Relaxed structures: HfMoSi

Films of HfMoSi with (10-10) faces were cut to different thicknesses. Each has the bulk's composition, and bare surfaces. Indices refer to the conventional cell of the ordered crystal (P-62m). The in-plane lattice was held at the bulk's, and all atoms relaxed.

The (10-10) surface of HfMoSi (P-62m), 6.1 Å film, relaxed in r2SCAN:
9
Lattice="7.026 0 0 0 3.4562 0 0 0 17.8128" pbc="T T F"
Hf 2.127 0 6.668
Si 6.958 1.728 6.872
Mo 4.444 1.728 7.329
Si 3.577 0 8.906
Hf 6.271 0 8.906
Mo 1.737 1.728 8.906
Mo 4.444 1.728 10.484
Si 6.958 1.728 10.941
Hf 2.127 0 11.145

The (10-10) surface of HfMoSi (P-62m), 6.1 Å film, relaxed in PBEsol:
9
Lattice="6.9888 0 0 0 3.4322 0 0 0 17.8128" pbc="T T F"
Hf 2.133 0 6.667
Si 6.924 1.716 6.879
Mo 4.415 1.716 7.345
Si 3.545 0 8.906
Hf 6.233 0 8.906
Mo 1.717 1.716 8.906
Mo 4.415 1.716 10.468
Si 6.924 1.716 10.934
Hf 2.133 0 11.145

The (10-10) surface of HfMoSi (P-62m), 12.1 Å film, relaxed in r2SCAN:
18
Lattice="7.026 0 0 0 3.4562 0 0 0 23.867" pbc="T T F"
Hf 2.148 0 6.63
Si 6.934 1.728 6.93
Mo 4.448 1.728 7.258
Mo 1.724 1.728 8.841
Si 3.553 0 8.875
Hf 6.276 0 8.988
Mo 4.409 1.728 10.434
Si 0.017 1.728 10.945
Hf 2.108 0 11.289
Hf 5.621 0 12.578
Si 3.53 1.728 12.922
Mo 0.896 1.728 13.433
Hf 2.763 0 14.879
Si 0.04 0 14.992
Mo 5.237 1.728 15.026
Mo 0.935 1.728 16.609
Si 3.421 1.728 16.937
Hf 5.661 0 17.237

The (10-10) surface of HfMoSi (P-62m), 12.1 Å film, relaxed in PBEsol:
18
Lattice="6.9888 0 0 0 3.4322 0 0 0 23.867" pbc="T T F"
Hf 2.147 0 6.651
Si 6.901 1.716 6.948
Mo 4.42 1.716 7.288
Si 3.53 0 8.897
Mo 1.709 1.716 8.859
Hf 6.246 0 9.001
Mo 4.387 1.716 10.445
Si 0.017 1.716 10.948
Hf 2.093 0 11.3
Hf 5.588 0 12.567
Si 3.511 1.716 12.919
Mo 0.893 1.716 13.422
Hf 2.751 0 14.866
Si 0.035 0 14.97
Mo 5.204 1.716 15.008
Mo 0.925 1.716 16.579
Si 3.407 1.716 16.919
Hf 5.641 0 17.216

The (10-10) surface of HfMoSi (P-62m), 18.2 Å film, relaxed in r2SCAN:
27
Lattice="7.026 0 0 0 3.4562 0 0 0 29.9213" pbc="T T F"
Hf 2.134 0 6.612
Si 6.919 1.728 6.914
Mo 4.437 1.728 7.24
Mo 1.713 1.728 8.818
Si 3.543 0 8.855
Hf 6.265 0 8.973
Mo 4.402 1.728 10.416
Si 0.016 1.728 10.925
Hf 2.114 0 11.279
Hf 5.644 0 12.557
Si 3.528 1.728 12.928
Mo 0.924 1.728 13.391
Si 0.022 0 14.961
Hf 2.805 0 14.961
Mo 5.232 1.728 14.961
Mo 0.924 1.728 16.53
Si 3.528 1.728 16.993
Hf 5.644 0 17.364
Hf 2.114 0 18.642
Si 0.016 1.728 18.996
Mo 4.402 1.728 19.505
Hf 6.265 0 20.948
Si 3.543 0 21.066
Mo 1.713 1.728 21.104
Mo 4.437 1.728 22.681
Si 6.919 1.728 23.008
Hf 2.134 0 23.309

The (10-10) surface of HfMoSi (P-62m), 18.2 Å film, relaxed in PBEsol:
27
Lattice="6.9888 0 0 0 3.4322 0 0 0 29.9213" pbc="T T F"
Hf 2.137 0 6.651
Si 6.889 1.716 6.949
Mo 4.411 1.716 7.287
Si 3.52 0 8.895
Mo 1.7 1.716 8.852
Hf 6.235 0 9.001
Mo 4.381 1.716 10.445
Si 0.016 1.716 10.944
Hf 2.099 0 11.31
Hf 5.607 0 12.563
Si 3.508 1.716 12.939
Mo 0.917 1.716 13.4
Si 0.019 0 14.961
Hf 2.798 0 14.961
Mo 5.201 1.716 14.961
Mo 0.917 1.716 16.522
Si 3.508 1.716 16.982
Hf 5.607 0 17.358
Hf 2.099 0 18.611
Si 0.016 1.716 18.977
Mo 4.381 1.716 19.477
Hf 6.235 0 20.92
Si 3.52 0 21.026
Mo 1.7 1.716 21.069
Mo 4.411 1.716 22.635
Si 6.889 1.716 22.972
Hf 2.137 0 23.27
